Relaxed structures from a DFT study of interstitial N in GeSe (Pnma)

They can include metastable forms and reference structures, such as a clean host or a free molecule. Learned potentials proposed many of the starting structures, and made any amorphous part.

A periodic cell (Ge48NSe48, charge -1), relaxed in r2SCAN+rVV10:
97
Lattice="-10.9665 0 9.0978 10.9665 0 9.0978 0 11.3908 9.0978" pbc="T T T"
Se -1.658 0.945 2.287
Ge -1.394 2.822 4.021
Se 3.829 0.955 4.515
Ge 1.317 0.953 5.135
Ge 1.336 4.713 5.114
Ge -4.073 0.944 6.312
Se -1.631 4.804 6.662
Se -1.583 0.933 6.837
Se 1.639 2.843 6.822
Se 1.63 6.643 6.782
Ge 4.163 2.822 7.393
Ge -1.333 6.578 8.397
Ge -1.305 2.602 8.794
Se -7.128 0.954 8.993
Se 4.025 0.96 9.081
Se -3.836 2.815 9.143
Se 7.134 2.884 9.115
Se 3.843 4.738 9.083
Se -3.829 6.612 9.115
Ge -9.635 0.951 9.627
Ge 1.312 4.764 9.598
Ge 1.345 8.558 9.607
Ge 1.169 0.95 9.689
N -1.014 0.938 9.997
Ge -4.546 0.955 10.708
Ge 6.786 0.949 10.769
Ge -4.117 4.736 10.838
Ge 6.868 4.773 10.836
Ge -4.106 8.512 10.814
Se -9.361 2.844 11.314
Se 1.595 6.67 11.308
Se 1.607 10.457 11.318
Se 1.503 2.859 11.35
Se -1.64 4.769 11.44
Se -1.627 8.538 11.431
Se -1.993 0.957 11.575
Ge 4.027 2.838 11.839
Ge -6.872 2.851 11.916
Ge -6.868 6.638 11.868
Ge 4.092 6.658 11.87
Ge 4.1 10.452 11.916
Ge -1.4 10.454 13.109
Ge -1.341 2.98 13.173
Ge 9.547 6.572 13.24
Ge -1.416 6.716 13.22
Se 3.826 0.957 13.57
Se 3.815 4.746 13.555
Se -7.128 4.752 13.596
Se -3.934 6.615 13.622
Se 7.03 6.672 13.626
Se -7.143 8.547 13.56
Se 3.839 8.551 13.595
Se -3.857 2.835 13.709
Se 7.078 2.829 13.671
Se -3.896 10.454 13.667
Ge 1.341 0.955 14.16
Ge 1.331 4.774 14.178
Ge 1.336 8.588 14.215
Ge -4.128 0.957 15.435
Ge -4.175 4.757 15.374
Ge 6.874 4.76 15.356
Ge -4.097 8.522 15.352
Ge 6.781 8.542 15.368
Se -1.638 8.49 15.769
Se 1.616 2.862 15.862
Se -1.655 4.724 15.92
Se 1.626 6.661 15.886
Se 9.305 8.575 15.91
Se 1.638 10.457 15.923
Se -1.626 0.954 15.981
Ge 4.122 2.873 16.399
Ge -6.847 10.425 16.399
Ge -6.83 6.63 16.479
Ge 4.137 6.669 16.475
Ge 4.161 10.484 16.496
Ge -1.348 6.725 17.509
Ge -1.346 2.868 17.662
Ge 9.621 10.428 17.656
Ge -1.318 10.662 17.914
Se 3.863 4.737 18.14
Se -7.109 8.562 18.14
Se -3.836 6.675 18.235
Se 3.848 8.559 18.18
Se 7.133 10.411 18.203
Se -3.85 10.478 18.251
Ge 1.351 4.745 18.705
Ge 1.315 8.536 18.702
Ge -4.118 8.554 19.953
Se 1.6 6.633 20.41
Se -1.622 4.749 20.548
Se -1.64 8.528 20.542
Se 1.508 10.437 20.456
Ge 4.034 10.461 20.945
Ge -1.354 10.326 22.269
Se -3.867 10.467 22.805
Ge 1.338 8.527 23.263
Se 1.614 10.44 24.952

A periodic cell (Ge48NSe48, charge +1), relaxed in r2SCAN+rVV10:
97
Lattice="-10.9665 0 9.0978 10.9665 0 9.0978 0 11.3908 9.0978" pbc="T T T"
Se -1.597 0.903 2.272
Ge -1.372 2.814 3.989
Se 3.845 0.952 4.612
Ge 1.313 4.685 5.076
Ge 1.323 0.935 5.203
Ge -4.133 0.883 6.236
Se -1.665 4.627 6.743
Se 1.55 6.609 6.734
Se -1.645 0.884 6.867
Se 1.631 2.854 6.859
Ge 4.159 2.845 7.389
Ge -1.38 2.82 8.513
Ge -1.282 6.563 8.462
Se -7.145 0.877 9.074
Se 3.898 0.925 9.07
Se -3.862 2.806 9.149
Se 7.136 2.777 9.053
Se 3.819 4.755 9.09
Se -3.813 6.592 9.058
Ge -9.653 0.94 9.65
Ge 1.377 0.908 9.607
Ge 1.305 4.677 9.604
N -0.611 8.691 9.908
Ge 1.258 8.569 10.286
Ge -4.337 8.508 10.596
Ge 6.877 0.861 10.736
Ge -4.095 4.734 10.836
Ge 6.853 4.654 10.779
Ge -4.115 0.917 10.86
Se -9.353 2.805 11.349
Se 1.614 2.817 11.308
Se -1.628 0.894 11.434
Se -1.611 4.677 11.397
Se -1.698 8.517 11.446
Se 1.562 6.542 11.508
Se 1.657 10.537 11.581
Ge -6.838 2.807 11.945
Ge 4.123 2.817 11.887
Ge -6.857 6.598 11.892
Ge 4.185 6.626 12.018
Ge 4.258 10.421 12.085
Ge -1.259 6.455 13.126
Ge -1.291 10.518 13.142
Ge -1.408 2.737 13.208
Se 3.852 0.905 13.587
Se 7.076 2.755 13.615
Se -3.935 2.864 13.601
Se -7.134 4.73 13.616
Se 3.835 4.686 13.629
Se 7.064 6.575 13.634
Se -3.788 6.675 13.609
Se -7.107 8.504 13.583
Se -3.804 10.376 13.638
Se 3.875 8.496 13.73
Ge 1.334 0.937 14.121
Ge 1.327 4.686 14.26
Ge 1.354 8.499 14.285
Ge -4.093 0.951 15.343
Ge 6.809 4.654 15.316
Ge -4.149 4.762 15.293
Ge -4.098 8.512 15.362
Ge 6.881 8.476 15.38
Se -1.615 0.998 15.684
Se 9.391 8.432 15.835
Se 1.627 2.771 15.905
Se -1.646 4.766 15.89
Se 1.641 6.585 15.95
Se -1.615 8.517 15.976
Se 1.629 10.408 15.965
Ge 4.142 2.785 16.487
Ge -6.979 6.638 16.493
Ge 4.171 6.561 16.468
Ge -6.956 10.399 16.469
Ge 4.154 10.428 16.451
Ge -1.336 2.754 17.454
Ge -1.399 6.605 17.657
Ge 9.85 10.204 17.705
Ge -1.406 10.401 17.693
Se 7.284 10.362 18.139
Se 3.867 4.679 18.182
Se -3.908 6.603 18.213
Se -7.544 8.537 18.16
Se 3.922 8.498 18.153
Se -3.909 10.395 18.249
Ge 1.351 4.692 18.718
Ge 1.39 8.502 18.718
Ge -4.106 8.484 19.945
Se 1.619 6.601 20.41
Se 1.627 10.403 20.41
Se -1.63 4.677 20.46
Se -1.626 8.481 20.491
Ge 4.118 10.407 20.983
Ge -1.392 6.564 22.179
Ge -1.392 10.382 22.212
Se -3.897 10.385 22.756
Ge 1.347 8.505 23.193
Se 1.575 10.419 24.889

A periodic cell (Ge48NSe48, charge -2, atomic moments summing to 0.7 μB), relaxed in r2SCAN+rVV10:
97
Lattice="-10.9665 0 9.0978 10.9665 0 9.0978 0 11.3908 9.0978" pbc="T T T"
Se -1.67 0.944 2.307
Ge -1.453 2.872 4.012
Se 3.807 0.941 4.487
Ge 1.294 0.948 5.012
Ge 1.266 4.764 5.062
Ge -4.11 0.945 6.278
Ge 6.785 0.94 6.384
Se -1.613 0.952 6.599
Se -1.664 4.841 6.61
Se 1.609 2.852 6.706
Se 1.575 6.605 6.821
Ge 4.126 2.893 7.306
Ge -1.416 6.527 8.437
Ge -0.846 2.56 8.513
Se 3.934 0.957 8.929
Se -7.143 0.949 9.054
N 0.042 0.955 9.07
Se -3.75 2.758 9.102
Se 3.784 4.7 9.086
Se -3.904 6.559 9.108
Se 7.054 2.87 9.156
Ge -9.654 0.946 9.594
Ge 1.248 4.751 9.649
Ge 1.308 8.55 9.598
Ge 1.56 0.936 10.08
Ge -4.302 0.939 10.733
Ge -4.135 4.597 10.763
Ge 6.817 4.826 10.824
Ge -4.143 8.451 10.826
Ge 6.799 0.945 10.857
Se -9.383 2.841 11.295
Se 1.565 6.658 11.31
Se 1.591 10.446 11.293
Se -1.683 4.666 11.444
Se -1.671 8.477 11.418
Se 1.503 2.973 11.53
Se -1.853 0.929 11.641
Ge -6.868 2.84 11.88
Ge -6.881 6.646 11.893
Ge 4.08 6.641 11.888
Ge 4.107 10.436 11.884
Ge 4.051 2.874 11.981
Ge -1.454 10.408 13.112
Ge -1.502 2.829 13.222
Ge -1.454 6.598 13.171
Se 7.013 2.861 13.623
Se -7.186 4.747 13.568
Se 3.792 4.78 13.645
Se -3.974 6.572 13.625
Se 6.991 6.707 13.622
Se 3.783 8.531 13.578
Se -3.951 10.418 13.633
Se 3.785 0.943 13.664
Se -7.164 8.504 13.653
Se -3.99 2.841 13.776
Ge 1.28 0.949 14.239
Ge 1.274 4.753 14.223
Ge 1.269 8.521 14.154
Ge 6.852 4.78 15.335
Ge -4.107 8.496 15.347
Ge -4.208 4.761 15.418
Ge 6.756 8.506 15.427
Se -1.655 8.441 15.707
Se 1.603 10.43 15.805
Se 1.597 2.858 15.914
Se 1.582 6.673 15.91
Se -1.672 0.939 16.02
Se -1.697 4.72 15.982
Se 9.27 8.547 15.987
Ge 4.117 10.403 16.409
Ge 4.132 2.86 16.467
Ge -6.882 6.605 16.485
Ge 4.091 6.676 16.498
Ge -6.825 10.427 16.474
Ge -1.411 6.747 17.527
Ge -0.844 10.743 17.598
Ge -1.42 2.858 17.705
Ge 9.544 10.411 17.709
Se 3.821 4.75 18.173
Se -3.9 6.711 18.196
Se -7.146 8.527 18.166
Se 3.784 8.588 18.187
Se -3.776 10.518 18.181
Se 7.052 10.412 18.255
Ge 1.305 4.732 18.692
Ge 1.25 8.526 18.763
Ge -4.151 8.677 19.842
Se 1.568 6.615 20.409
Se -1.677 4.8 20.507
Se -1.695 8.607 20.534
Se 1.491 10.295 20.66
Ge 4.044 10.404 21.08
Ge -1.457 6.679 22.258
Ge -1.502 10.427 22.322
Se -3.991 10.426 22.882
Ge 1.283 8.531 23.31
Se 1.597 10.427 25.004

A periodic cell (Ge48NSe48, charge -3), relaxed in r2SCAN+rVV10:
97
Lattice="-10.9665 0 9.0978 10.9665 0 9.0978 0 11.3908 9.0978" pbc="T T T"
Se -1.613 0.936 2.286
Ge -1.425 2.843 4.004
Se 3.816 0.945 4.535
Ge 1.321 0.946 5.184
Ge 1.319 4.674 5.159
Ge -4.18 0.941 6.107
Se -1.713 0.939 6.485
Ge 6.829 0.94 6.453
Se -1.653 4.859 6.49
Se 1.612 6.628 6.787
Se 1.681 2.8 6.896
Ge 4.255 2.827 7.462
Ge -1.37 6.482 8.382
Ge -1.123 2.563 8.485
Se -7.129 0.949 9.015
Se 4.292 0.94 9.131
Se -3.799 2.729 9.09
Se 3.841 4.74 9.121
Se -3.851 6.518 9.092
N -0.465 0.946 9.22
Se 7.164 2.914 9.152
Ge -9.633 0.941 9.604
Ge 1.371 0.966 9.574
Ge 1.34 8.551 9.62
Ge 1.289 4.746 9.678
Ge 6.79 0.936 10.775
Ge -4.287 0.952 10.791
Ge -4.107 4.597 10.768
Ge 6.888 4.859 10.828
Ge -4.083 8.414 10.822
Se -9.35 2.831 11.302
Se 1.589 6.682 11.345
Se 1.615 10.45 11.306
Se 1.508 2.897 11.425
Se -1.664 4.626 11.449
Se -1.622 8.446 11.419
Se -1.854 0.948 11.759
Ge 4.003 2.843 11.834
Ge -6.849 2.829 11.925
Ge -6.868 6.603 11.9
Ge 4.099 6.679 11.912
Ge 4.122 10.454 11.925
Ge -1.429 10.424 13.11
Ge -1.436 6.585 13.188
Ge -1.489 2.853 13.286
Se 3.797 0.937 13.546
Se 7.014 2.89 13.502
Se -3.954 10.38 13.518
Se -7.156 4.715 13.623
Se 3.828 4.761 13.581
Se -3.966 6.533 13.609
Se 7 6.748 13.585
Se -7.148 8.515 13.569
Se 3.807 8.571 13.626
Se -3.971 2.849 13.851
Ge 1.327 4.75 14.144
Ge 1.307 0.937 14.158
Ge 1.312 8.607 14.271
Ge 6.852 4.787 15.248
Ge -4.113 8.492 15.272
Ge -4.181 4.771 15.476
Ge 6.785 8.501 15.461
Se -1.654 8.41 15.615
Se 1.614 2.847 15.846
Se 1.612 6.654 15.892
Se -1.618 0.943 16.05
Se -1.65 4.741 15.992
Se 9.318 8.532 15.978
Se 1.681 10.486 16.001
Ge 4.132 2.843 16.412
Ge -6.825 10.435 16.425
Ge -6.851 6.613 16.482
Ge 4.117 6.657 16.467
Ge 4.257 10.45 16.56
Ge -1.369 6.788 17.505
Ge -1.121 10.717 17.603
Ge -1.324 2.884 17.716
Ge 9.649 10.39 17.705
Se 3.85 4.723 18.133
Se -7.121 8.552 18.139
Se -3.855 6.758 18.196
Se 3.852 8.524 18.211
Se 7.169 10.356 18.243
Se -3.807 10.557 18.196
Ge 1.343 4.732 18.711
Ge 1.299 8.54 18.75
Ge -4.104 8.684 19.874
Se 1.59 6.607 20.428
Se -1.619 4.824 20.508
Se -1.661 8.66 20.548
Se 1.51 10.404 20.482
Ge 4 10.436 20.916
Ge -1.431 6.685 22.283
Ge -1.483 10.434 22.381
Se -3.966 10.428 22.941
Ge 1.322 8.523 23.239
Se 1.622 10.421 24.944

A periodic cell (Ge24NSe24, charge -3), relaxed in r2SCAN+rVV10:
49
Lattice="0 -3.7969 -9.0978 0 -11.3908 0 -10.9665 0 -4.5489" pbc="T T T"
Se -9.334 -12.239 -11.556
Se -9.43 -4.669 -11.571
Se -9.345 -8.468 -11.548
Ge -6.944 -4.643 -10.961
Ge -6.878 -12.239 -10.909
Ge -6.861 -8.402 -10.904
Se -7.307 -2.759 -9.266
Ge -1.369 -12.052 -9.212
Se -7.152 -10.343 -9.237
Se -3.922 -8.535 -9.161
Se -7.262 -6.529 -9.227
Se -4.062 -4.902 -9.135
Se -3.871 -12.294 -8.978
Ge -1.544 -4.822 -8.965
Ge -9.804 -2.756 -8.575
Ge -9.591 -10.31 -8.533
Ge -9.694 -6.659 -8.522
Ge -4.108 -10.354 -7.358
Ge -4.198 -6.716 -7.423
Ge -4.248 -2.887 -7.328
Se -1.643 -10.254 -6.951
Se -1.784 -3.203 -6.996
Se -9.292 -12.248 -6.923
Se -9.017 -8.492 -6.878
Se -9.306 -4.689 -6.924
Se -1.784 -6.801 -6.747
Ge -6.731 -12.256 -6.257
Ge -6.798 -4.632 -6.31
Ge -6.36 -8.429 -6.095
Se -4 -12.711 -5.089
Ge -1.396 -12.205 -5.149
Ge -1.476 -4.931 -5.146
Ge -1.407 -9.089 -4.676
Se -7.09 -6.504 -4.569
Se -3.931 -4.946 -4.555
Se -7.238 -2.77 -4.643
Se -6.968 -10.435 -4.503
Se -3.957 -8.612 -4.3
Ge -9.473 -10.321 -4.227
Ge -9.619 -6.564 -4.165
Ge -9.768 -2.788 -4.135
N -1.78 -10.824 -3.979
Ge -4.205 -2.868 -3.122
Ge -3.287 -10.872 -2.863
Ge -4.168 -6.719 -2.73
Se -1.8 -2.737 -2.427
Se -1.674 -6.683 -2.184
Se -1.259 -10.349 -1.338
Ge -1.461 -4.566 -0.732

A periodic cell (Ge48NSe48, charge -1), relaxed in r2SCAN+rVV10:
97
Lattice="-10.9665 0 9.0978 10.9665 0 9.0978 0 11.3908 9.0978" pbc="T T T"
Se -1.045 0.949 2.684
Ge -1.366 3.02 4.2
Se 3.897 0.958 4.491
Ge 1.41 0.957 5.037
Ge 1.37 4.761 5.051
Ge -4.12 0.95 6.291
Se 1.612 2.848 6.741
Se 1.645 6.649 6.768
Se -1.624 0.953 6.863
Se -1.656 4.74 6.857
Ge 4.116 2.856 7.334
Ge -1.329 6.7 8.492
Ge -1.369 2.859 8.561
Se -7.085 0.954 9.022
Se 3.827 0.958 9.038
Se 6.935 2.966 8.964
Se 3.825 4.755 9.033
Se -3.852 2.848 9.155
Se -3.834 6.634 9.151
Ge 1.334 0.956 9.612
Ge 1.326 4.759 9.618
Ge 1.377 8.552 9.601
Ge -9.545 0.959 9.677
N 8.891 0.945 10.205
Ge 6.947 0.95 10.583
Ge 6.804 4.753 10.813
Ge -4.156 8.532 10.818
Ge -4.101 0.943 10.855
Ge -4.096 4.751 10.856
Se -9.213 2.887 11.32
Se 1.62 2.852 11.312
Se 1.625 6.655 11.315
Se 1.76 10.421 11.316
Se -1.613 0.944 11.432
Se -1.641 8.595 11.432
Se -1.613 4.732 11.453
Ge 4.117 2.849 11.874
Ge -6.734 2.878 11.908
Ge 4.122 6.634 11.889
Ge -6.848 6.672 11.89
Ge 4.239 10.427 11.911
Ge -1.351 2.84 13.155
Ge -1.401 6.628 13.165
Ge -1.359 10.275 13.301
Se 3.845 0.955 13.584
Se 3.843 4.734 13.586
Se -7.092 4.771 13.597
Se 7.075 6.606 13.627
Se -3.896 6.674 13.621
Se 3.881 8.535 13.598
Se -7.13 8.568 13.589
Se -3.837 2.833 13.723
Se 7.101 2.815 13.653
Se -3.86 10.479 13.651
Ge 1.373 8.547 14.138
Ge 1.344 0.958 14.198
Ge 1.329 4.744 14.187
Ge 6.806 4.735 15.341
Ge -4.159 8.551 15.33
Ge -4.034 4.772 15.407
Ge 6.938 8.508 15.412
Ge -4.059 0.948 15.463
Se 1.615 10.454 15.836
Se 1.628 2.857 15.892
Se -1.59 4.771 15.893
Se 1.641 6.659 15.857
Se 9.38 8.5 15.897
Se -1.655 8.547 15.954
Se -1.601 0.946 16.063
Ge 4.126 2.867 16.422
Ge -6.813 6.643 16.43
Ge 4.147 6.662 16.43
Ge -6.84 10.439 16.416
Ge 4.116 10.451 16.433
Ge -1.334 6.583 17.58
Ge -1.365 10.429 17.652
Ge -1.509 2.57 18.054
Se 3.873 4.767 18.127
Se -7.086 8.541 18.125
Se 3.823 8.551 18.13
Se 6.935 10.322 18.065
Ge 9.457 10.727 18.073
Se -3.835 6.652 18.242
Se -3.851 10.436 18.241
Ge 1.371 4.755 18.699
Ge 1.323 8.546 18.715
Ge -4.105 8.536 19.944
Se 1.619 6.65 20.413
Se 1.617 10.453 20.41
Se -1.646 4.699 20.522
Se -1.618 8.552 20.539
Ge 4.117 10.449 20.974
Ge -1.4 6.658 22.249
Ge -1.36 10.435 22.25
Se -3.843 10.452 22.827
Ge 1.318 8.562 23.296
Se 1.628 10.452 24.994

A periodic cell (Ge24NSe24, charge -1), relaxed in r2SCAN+rVV10:
49
Lattice="0 -3.7969 -9.0978 0 -11.3908 0 -10.9665 0 -4.5489" pbc="T T T"
Ge -9.685 -10.433 -13.073
Se -9.211 -12.353 -11.462
Se -9.231 -4.764 -11.461
Se -9.254 -8.524 -11.428
Ge -6.726 -12.282 -10.834
Ge -6.77 -8.505 -10.778
Ge -6.735 -4.721 -10.837
Ge -1.451 -8.682 -9.655
Ge -1.31 -4.891 -9.465
Se -7.168 -10.419 -9.151
Se -7.085 -2.819 -9.171
Se -7.144 -6.58 -9.127
Se -3.787 -4.811 -9.082
Se -3.755 -12.449 -9.039
Se -3.878 -8.631 -8.923
Ge -9.7 -10.456 -8.591
Ge -9.642 -6.597 -8.643
Ge -9.589 -2.83 -8.629
Ge -4.063 -2.974 -7.381
Ge -3.986 -10.598 -7.303
Ge -4.156 -6.745 -7.193
Se -9.414 -8.501 -6.951
Se -9.258 -12.379 -6.917
Se -9.345 -4.72 -6.936
Se -1.493 -10.589 -6.836
Se -1.581 -3.014 -6.794
Se -1.693 -6.816 -6.564
Ge -6.955 -8.576 -6.391
Ge -6.856 -4.7 -6.358
Ge -6.784 -12.326 -6.307
Ge -1.227 -12.493 -5.156
Ge -1.372 -4.864 -4.982
Ge -1.198 -8.799 -4.94
Se -4.389 -8.215 -4.806
Se -7.215 -10.443 -4.655
Se -7.212 -6.622 -4.699
Se -7.125 -2.837 -4.629
Se -3.666 -12.4 -4.502
Se -3.864 -4.639 -4.516
N -2.924 -9.127 -4.201
Ge -9.635 -10.472 -4.026
Ge -9.599 -2.856 -4.046
Ge -3.648 -10.356 -2.9
Ge -4.511 -6.52 -2.95
Ge -4.098 -2.795 -2.803
Se -1.955 -6.717 -2.273
Se -1.657 -2.923 -2.145
Se -1.3 -10.597 -2.03
Ge -1.301 -8.508 -0.54

A periodic cell (Ge48NSe48, charge -1), relaxed in r2SCAN+rVV10:
97
Lattice="-10.9665 0 9.0978 10.9665 0 9.0978 0 11.3908 9.0978" pbc="T T T"
Se -1.64 0.972 2.397
Ge -1.408 2.857 4.121
Se 3.879 0.962 4.477
Ge 1.372 0.972 5.062
Ge 1.345 4.755 5.092
Ge -4.042 0.929 6.398
Se -1.537 0.877 6.778
Se 1.639 2.851 6.779
Se 1.587 6.638 6.818
Se -1.691 4.661 7.07
Ge 4.132 2.856 7.37
Ge -1.258 2.636 8.732
Ge -1.431 6.625 8.664
Se -4.434 3.301 8.897
Se -7.186 0.96 9.06
Se 3.853 0.958 9.064
Se 3.855 4.755 9.072
Se 7.089 2.861 9.178
Se -3.943 6.816 9.17
N -2.992 2.256 9.412
Ge -9.67 0.955 9.64
Ge 1.341 4.742 9.624
Ge 1.334 8.553 9.636
Ge 1.333 0.941 9.669
Ge -3.766 1.072 10.698
Ge -4.375 4.942 10.806
Ge 6.834 0.984 10.891
Ge 6.853 4.755 10.894
Ge -4.151 8.655 10.893
Se -9.367 2.858 11.341
Se 1.622 2.864 11.344
Se -1.809 4.685 11.307
Se 1.578 6.648 11.34
Se 1.594 10.451 11.34
Se -1.653 8.568 11.43
Se -1.399 0.841 11.59
Ge -6.84 2.875 11.874
Ge 4.121 2.86 11.932
Ge 4.091 6.647 11.905
Ge -6.846 6.659 11.943
Ge 4.115 10.454 11.859
Ge -1.409 6.573 13.019
Ge -1.383 2.888 13.118
Ge -1.389 10.441 13.183
Se 3.837 0.968 13.645
Se -7.118 4.753 13.624
Se 3.831 4.759 13.625
Se 3.847 8.566 13.586
Se -3.879 2.831 13.694
Se -3.896 6.635 13.684
Se 7.097 6.675 13.652
Se -7.123 8.553 13.661
Se -3.896 10.444 13.741
Se 7.064 2.848 13.795
Ge 1.309 4.767 14.148
Ge 1.324 0.944 14.172
Ge 1.341 8.575 14.151
Ge 6.812 8.54 15.348
Ge -4.149 0.94 15.395
Ge -4.154 4.734 15.386
Ge -4.122 8.514 15.42
Ge 6.81 4.745 15.529
Se 1.481 2.861 15.866
Se 1.578 6.67 15.853
Se -1.606 8.46 15.912
Se 1.627 10.462 15.861
Se -1.649 0.947 15.972
Se -1.653 4.734 15.981
Se 9.311 8.511 16.002
Ge 3.981 2.825 16.407
Ge 4.076 6.683 16.408
Ge -6.87 6.651 16.459
Ge -6.881 10.45 16.474
Ge 4.125 10.457 16.459
Ge -1.339 10.37 17.589
Ge -1.383 2.842 17.683
Ge -1.365 6.619 17.674
Ge 9.587 10.432 17.673
Se 3.74 4.786 18.092
Se 3.831 8.558 18.146
Se -7.124 8.544 18.175
Se -3.802 10.366 18.218
Se -3.855 6.633 18.283
Se 7.088 10.508 18.27
Ge 1.26 4.765 18.778
Ge 1.336 8.553 18.764
Ge -4.072 8.549 19.977
Se 1.603 6.654 20.466
Se 1.656 10.423 20.475
Se -1.626 4.734 20.568
Se -1.57 8.549 20.55
Ge 4.144 10.443 21.052
Ge -1.396 6.647 22.263
Ge -1.332 10.348 22.364
Se -3.852 10.456 22.777
Ge 1.325 8.541 23.307
Se 1.584 10.45 24.998

A periodic cell (Ge24NSe24, charge -1), relaxed in r2SCAN+rVV10:
49
Lattice="0 -3.7969 -9.0978 0 -11.3908 0 -10.9665 0 -4.5489" pbc="T T T"
Ge -9.668 -14.176 -13.037
Ge -9.522 -10.479 -13.026
Se -9.22 -8.494 -11.416
Se -9.183 -4.693 -11.428
Se -9.267 -12.352 -11.302
Ge -6.677 -12.563 -11.105
Ge -6.613 -4.527 -10.983
Ge -6.776 -8.487 -10.687
N -6.704 -14.237 -10.1
Ge -1.342 -12.372 -9.613
Ge -1.373 -8.621 -9.562
Ge -1.347 -4.782 -9.599
Se -7.09 -10.511 -9.178
Se -7.128 -6.45 -9.129
Se -3.813 -12.414 -9.016
Se -3.851 -8.613 -9.003
Se -3.821 -4.813 -9.029
Ge -9.546 -10.428 -8.59
Ge -9.598 -6.602 -8.602
Se -7.52 -2.649 -8.458
Ge -10.065 -2.849 -8.326
Ge -4.141 -2.933 -7.354
Ge -4.16 -10.527 -7.327
Ge -4.138 -6.72 -7.313
Se -9.258 -8.49 -6.929
Se -1.628 -10.479 -6.765
Se -1.614 -6.685 -6.774
Se -9.528 -4.82 -6.757
Se -9.503 -12.204 -6.73
Se -1.657 -2.896 -6.739
Ge -6.974 -4.603 -6.544
Ge -6.958 -12.187 -6.337
Ge -6.807 -8.413 -6.219
Ge -1.306 -12.364 -5.072
Ge -1.26 -8.568 -5.091
Ge -1.305 -4.795 -5.064
Se -7.139 -2.785 -4.728
Se -3.756 -8.599 -4.572
Se -7.089 -6.556 -4.554
Se -3.793 -12.422 -4.539
Se -7.2 -10.295 -4.533
Se -3.786 -4.805 -4.532
Ge -9.556 -2.803 -4.001
Ge -4.126 -10.508 -2.904
Ge -4.224 -6.733 -2.883
Ge -4.217 -2.931 -2.874
Se -1.692 -10.488 -2.199
Se -1.736 -6.694 -2.179
Se -1.723 -2.904 -2.148

A periodic cell (Ge24NSe24, charge +1), relaxed in r2SCAN+rVV10:
49
Lattice="0 -3.7969 -9.0978 0 -11.3908 0 -10.9665 0 -4.5489" pbc="T T T"
Ge -9.578 -14.138 -13.041
Ge -9.62 -10.372 -13.009
Se -9.126 -12.214 -11.394
Se -9.168 -8.475 -11.429
Se -9.278 -4.67 -11.376
Ge -6.635 -12.137 -10.846
Ge -6.667 -8.56 -10.83
Ge -6.834 -4.636 -10.593
Ge -1.448 -12.413 -9.626
Ge -1.482 -8.585 -9.629
Ge -1.331 -4.792 -9.603
Se -7.106 -10.341 -9.066
Se -3.875 -12.424 -9.038
Se -3.909 -8.594 -9.005
Se -7.201 -6.551 -9.021
Se -3.812 -4.826 -9.043
Se -7.158 -2.808 -8.84
Ge -9.594 -10.326 -8.537
Ge -9.636 -6.584 -8.486
Ge -9.686 -2.8 -8.438
Ge -4.148 -2.946 -7.366
Ge -4.166 -10.548 -7.347
Ge -4.163 -6.699 -7.338
Se -9.377 -12.208 -6.837
Se -1.629 -10.492 -6.771
Se -9.277 -8.451 -6.783
Se -1.616 -6.712 -6.824
Se -9.497 -4.712 -6.75
Se -1.64 -2.86 -6.784
Ge -6.924 -4.407 -6.648
Ge -6.869 -12.183 -6.296
Ge -6.773 -8.522 -6.278
Ge -1.204 -4.813 -5.159
Ge -1.296 -12.373 -5.067
Ge -1.2 -8.577 -5.144
Se -3.79 -8.719 -4.654
Se -3.815 -4.72 -4.653
Se -7.128 -2.721 -4.696
Se -7.128 -10.341 -4.555
Se -7.089 -6.51 -4.627
Se -3.795 -12.416 -4.494
Ge -9.556 -2.773 -4.018
Ge -4.197 -6.729 -3.4
N -6.093 -6.741 -3.036
Ge -4.197 -10.558 -2.791
Ge -4.199 -2.902 -2.808
Se -1.705 -10.501 -2.194
Se -2.058 -6.7 -2.178
Se -1.72 -2.895 -2.186
